Monoclinic InGa3Al4N6P2 from first principles

InGa3Al4N6P2 was built from Ga2Al2N3P (Cmm2; itself made from AlN by substitution) by replacing 25% of the Ga by In in an ordered pattern.

Structure relaxed by r2SCAN in the program VASP. Also run on that structure: G0W0@r2SCAN (VASP).

Computing times, on virtual CPUs of a shared Intel Xeon server
Method | k-points | One run
r2SCAN (VASP) | 5×5×5 | 4.6 min on 4 CPUs
HSE06 (VASP) | 3×3×3 | 7.7 min on 16 CPUs
G0W0@r2SCAN (VASP) | 3×3×3 | 44 min on 16 CPUs
evGW@r2SCAN (VASP) | 2×2×2 | 37 min on 16 CPUs
One run is the wall time to compute the 16-atom cell from scratch, at fixed geometry with those k-points, plus any analysis of its bands, orbitals and charges, which differs between methods.

The G0W0@r2SCAN gap is rough, as its basis and k-mesh aren't fully converged. The formation energy's elemental references include orthorhombic P.

data_InGa3Al4N6P2
_symmetry_space_group_name_H-M 'Cm'
_symmetry_Int_Tables_number 8
_cell_length_a 11.557
_cell_length_b 6.808
_cell_length_c 6.67
_cell_angle_alpha 90
_cell_angle_beta 124.8
_cell_angle_gamma 90
loop_
_atom_site_label
_atom_site_fract_x
_atom_site_fract_y
_atom_site_fract_z
N1 0.3618 0.2653 0.6113
N2 0.3692 0.2504 0.1175
N3 0.6417 0 0.1536
N4 0.1331 0 0.6321
Al1 0.2622 0.2757 0.2628
Al2 0.2601 0.227 0.7611
P1 0.13 0 0.1266
P2 0.6321 0 0.6216
In1 0.4877 0 0.7608
Ga1 0.9915 0 0.2575
Ga2 0.4893 0 0.2218
Ga3 0.9882 0 0.7206

At 0 K, the machine-learned potential PET-OMAD-S finds no imaginary vibration at the zone centre. Its r2SCAN energy of mixing from Ga2Al2N3P and In2Al2N3P in the Cmm2 structure is +17 meV/atom.

Band gap (eV): r2SCAN gives 0.38, G0W0@r2SCAN gives 0.83
Formation energy (eV/atom): r2SCAN gives −0.720
Volume per atom (Å³): r2SCAN gives 13.47
Harmonic-mean electron mass (m_e): r2SCAN gives 0.358

In r2SCAN the valence edge is mainly N p and P p. evGW@r2SCAN tends to overestimate gaps. The self-consistent evGW@r2SCAN in the program VASP gives a band gap of 0.95 eV.